Relaxed structures: TaWMo

In TaWMo, every W atom was replaced by V or Nb. Each began in the structure of TaWMo, and the atoms and the lattice relaxed within its symmetry.

TaWMo (P3m1), relaxed in PW91 (Quantum ESPRESSO):
{"group": "P3m1", "cell": {"a": 4.531, "c": 2.799}, "sites": [["Mo", "1a", 0, 0, 0.0056], ["Ta", "1b", "1/3", "2/3", 0.6728], ["W", "1c", "2/3", "1/3", 0.3216]]}

TaWMo (P3m1), relaxed in r2SCAN+rVV10 (VASP):
{"group": "P3m1", "cell": {"a": 4.514, "c": 2.784}, "sites": [["Mo", "1a", 0, 0, 0.0061], ["Ta", "1b", "1/3", "2/3", 0.6733], ["W", "1c", "2/3", "1/3", 0.3206]]}

TaVMo (P3m1), relaxed in PW91 (Quantum ESPRESSO):
{"group": "P3m1", "cell": {"a": 4.405, "c": 2.823}, "sites": [["Mo", "1a", 0, 0, 0.0085], ["Ta", "1b", "1/3", "2/3", 0.6809], ["V", "1c", "2/3", "1/3", 0.3106]]}

TaVMo (P3m1), relaxed in r2SCAN+rVV10 (VASP):
{"group": "P3m1", "cell": {"a": 4.373, "c": 2.83}, "sites": [["Mo", "1a", 0, 0, 0.0101], ["Ta", "1b", "1/3", "2/3", 0.684], ["V", "1c", "2/3", "1/3", 0.3058]]}

TaVMo (P3m1), relaxed in optB88-vdW (CP2K):
{"group": "P3m1", "cell": {"a": 4.397, "c": 2.836}, "sites": [["Mo", "1a", 0, 0, 0.0096], ["Ta", "1b", "1/3", "2/3", 0.6808], ["V", "1c", "2/3", "1/3", 0.3096]]}

TaNbMo (P3m1), relaxed in PW91 (Quantum ESPRESSO):
{"group": "P3m1", "cell": {"a": 4.555, "c": 2.881}, "sites": [["Mo", "1a", 0, 0, 0.0047], ["Nb", "1c", "2/3", "1/3", 0.3149], ["Ta", "1b", "1/3", "2/3", 0.6804]]}

TaNbMo (P3m1), relaxed in r2SCAN+rVV10 (VASP):
{"group": "P3m1", "cell": {"a": 4.52, "c": 2.895}, "sites": [["Mo", "1a", 0, 0, 0.0052], ["Nb", "1c", "2/3", "1/3", 0.3111], ["Ta", "1b", "1/3", "2/3", 0.6837]]}

TaNbMo (P3m1), relaxed in optB88-vdW (CP2K):
{"group": "P3m1", "cell": {"a": 4.56, "c": 2.883}, "sites": [["Mo", "1a", 0, 0, 0.0049], ["Nb", "1c", "2/3", "1/3", 0.3155], ["Ta", "1b", "1/3", "2/3", 0.6796]]}

TaNbMo (P3m1), held on the lattice of TaWMo, relaxed in PBE (GPAW):
{"group": "P3m1", "cell": {"a": 4.535, "c": 2.796}, "sites": [["Mo", "1a", 0, 0, 0.006], ["Nb", "1c", "2/3", "1/3", 0.316], ["Ta", "1b", "1/3", "2/3", 0.678]]}

TaNbMo (P3m1), held on the lattice of TaWMo, relaxed in PW91 (Quantum ESPRESSO):
{"group": "P3m1", "cell": {"a": 4.531, "c": 2.799}, "sites": [["Mo", "1a", 0, 0, 0.0054], ["Nb", "1c", "2/3", "1/3", 0.3172], ["Ta", "1b", "1/3", "2/3", 0.6774]]}

TaNbMo (P3m1), held on the lattice of TaWMo, relaxed in r2SCAN+rVV10 (VASP):
{"group": "P3m1", "cell": {"a": 4.514, "c": 2.784}, "sites": [["Mo", "1a", 0, 0, 0.0064], ["Nb", "1c", "2/3", "1/3", 0.3141], ["Ta", "1b", "1/3", "2/3", 0.6795]]}

TaNbMo (P3m1), held on the lattice of TaWMo, relaxed in optB88-vdW (CP2K):
{"group": "P3m1", "cell": {"a": 4.533, "c": 2.799}, "sites": [["Mo", "1a", 0, 0, 0.0057], ["Nb", "1c", "2/3", "1/3", 0.3179], ["Ta", "1b", "1/3", "2/3", 0.6763]]}
